Relaxed structures: RuIr2Cu2Al4

In RuIr2Cu2Al4, one Ru atom in 4 was replaced by Co, In or Au. All runs used one cell of 36 atoms, in which the atoms and the lattice relaxed.

Co substituting for Ru in RuIr2Cu2Al4 (C2), 1 in 4, spin-polarized, relaxed in r2SCAN:
36
Lattice="5.6953 -5.6953 -0.0028 5.6953 5.6953 0.0028 0 -2.8434 8.6575" pbc="T T T"
Ru 5.698 -2.848 -0.001
Ru 2.85 0.002 0.018
Co 5.699 2.848 0.001
Al 1.358 -1.479 1.447
Ir 9.992 -1.451 1.404
Al 4.328 1.494 1.447
Ir 7.098 1.45 1.399
Al 4.27 -4.274 1.499
Ir 7.126 -4.272 1.475
Ir 4.267 -1.422 1.467
Al 7.124 -1.425 1.497
Cu 5.69 -5.707 2.94
Cu 2.831 -2.849 2.932
Cu 8.557 -2.841 2.945
Cu 5.698 0.016 2.922
Al 4.267 -4.269 4.327
Al 7.118 -4.269 4.327
Al 1.42 -1.428 4.325
Al 4.274 -1.419 4.303
Al 7.116 -1.415 4.333
Al 4.282 1.426 4.33
Al 7.11 1.426 4.33
Al 9.969 -1.425 4.354
Cu 5.69 -2.832 5.715
Cu 2.862 -0.002 5.712
Cu 8.527 0.006 5.726
Cu 5.698 2.836 5.738
Al 4.27 -4.265 7.156
Ir 7.126 -4.266 7.18
Al 1.429 -1.419 7.16
Al 7.053 -1.365 7.211
Ir 9.962 -1.421 7.191
Al 4.328 1.358 7.214
Ir 4.297 -1.393 7.253
Ir 7.098 1.402 7.261
Ru 8.545 -2.845 8.639

Co substituting for Ru in RuIr2Cu2Al4 (C2), 1 in 4, spin-polarized, relaxed in PBEsol:
36
Lattice="5.6869 -5.6881 -0.0017 5.6869 5.6881 0.0017 0 -2.8415 8.5931" pbc="T T T"
Ru 5.689 -2.844 -0.001
Ru 2.843 0.002 0.039
Co 5.686 2.844 0.001
Al 1.342 -1.495 1.418
Ir 9.969 -1.441 1.398
Ir 7.094 1.443 1.39
Al 4.336 1.504 1.418
Al 4.256 -4.277 1.473
Ir 7.108 -4.262 1.462
Ir 4.266 -1.429 1.455
Al 7.123 -1.417 1.476
Cu 5.68 -5.703 2.911
Cu 2.827 -2.849 2.904
Cu 8.546 -2.838 2.918
Cu 5.692 0.017 2.894
Al 4.263 -4.265 4.296
Al 7.11 -4.265 4.296
Al 1.419 -1.427 4.288
Al 4.267 -1.416 4.272
Al 7.106 -1.415 4.306
Al 9.954 -1.425 4.321
Al 4.277 1.423 4.297
Al 7.102 1.423 4.297
Cu 5.68 -2.827 5.68
Cu 2.86 -0.004 5.675
Cu 8.514 0.008 5.689
Cu 5.692 2.829 5.701
Al 4.256 -4.252 7.118
Ir 7.108 -4.267 7.129
Al 1.437 -1.425 7.117
Ir 9.953 -1.413 7.139
Ir 4.282 -1.401 7.195
Al 7.029 -1.347 7.175
Al 4.336 1.342 7.176
Ir 7.094 1.404 7.205
Ru 8.53 -2.844 8.554

Au substituting for Ru in RuIr2Cu2Al4 (C2), 1 in 4, relaxed in r2SCAN:
36
Lattice="5.6811 -5.667 0.0466 5.6811 5.667 -0.0466 0 -2.9038 8.8991" pbc="T T T"
Ru 5.651 -2.833 0.023
Au 5.666 2.833 -0.023
Ru 2.792 -0.008 0.053
Ir 7.073 -4.265 1.499
Ir 4.219 -1.419 1.487
Al 4.356 1.379 1.537
Al 4.264 -4.271 1.579
Al 1.448 -1.546 1.578
Al 7.099 -1.453 1.575
Ir 9.777 -1.306 1.61
Ir 7.188 1.293 1.654
Cu 5.741 -5.679 3.028
Cu 8.498 -2.932 3.031
Cu 2.912 -2.825 3.102
Cu 5.636 -0.096 3.073
Al 9.946 -1.448 4.304
Al 1.415 -1.43 4.43
Al 4.256 1.382 4.426
Al 7.126 1.382 4.426
Al 4.307 -4.285 4.473
Al 7.108 -4.285 4.473
Al 7.097 -1.474 4.469
Al 4.265 -1.455 4.595
Cu 8.593 -0.078 5.797
Cu 5.636 2.86 5.78
Cu 5.741 -2.892 5.918
Cu 2.817 0.028 5.868
Ir 7.188 1.47 7.198
Ir 4.096 -1.598 7.289
Al 1.417 -1.451 7.324
Al 7.129 -1.357 7.321
Al 4.356 1.384 7.315
Al 4.264 -4.299 7.367
Ir 7.073 -4.306 7.447
Ir 9.9 -1.485 7.412
Ru 8.473 -2.895 8.846

Au substituting for Ru in RuIr2Cu2Al4 (C2), 1 in 4, relaxed in PBEsol:
36
Lattice="5.6638 -5.653 0.0399 5.6638 5.653 -0.0399 0 -2.8864 8.8701" pbc="T T T"
Ru 5.636 -2.826 0.02
Au 5.657 2.826 -0.02
Ru 2.789 -0.01 0.054
Ir 7.054 -4.252 1.487
Ir 4.211 -1.416 1.482
Al 4.337 1.384 1.527
Al 4.246 -4.256 1.567
Al 1.434 -1.53 1.571
Al 7.073 -1.439 1.559
Ir 9.757 -1.302 1.599
Ir 7.171 1.291 1.65
Cu 5.723 -5.657 3.014
Cu 8.471 -2.918 3.012
Cu 2.901 -2.81 3.086
Cu 5.615 -0.089 3.06
Al 9.915 -1.441 4.291
Al 7.078 -1.465 4.447
Al 1.414 -1.421 4.423
Al 4.24 1.383 4.415
Al 7.101 1.383 4.415
Al 4.29 -4.27 4.455
Al 7.087 -4.27 4.455
Al 4.252 -1.446 4.579
Cu 8.564 -0.077 5.784
Cu 5.615 2.856 5.771
Cu 5.723 -2.882 5.896
Cu 2.807 0.032 5.858
Ir 7.171 1.475 7.18
Al 4.246 -4.284 7.343
Ir 4.093 -1.584 7.271
Al 1.41 -1.447 7.311
Al 7.098 -1.356 7.299
Al 4.337 1.383 7.303
Ir 7.054 -4.287 7.423
Ir 9.875 -1.471 7.388
Ru 8.453 -2.876 8.816
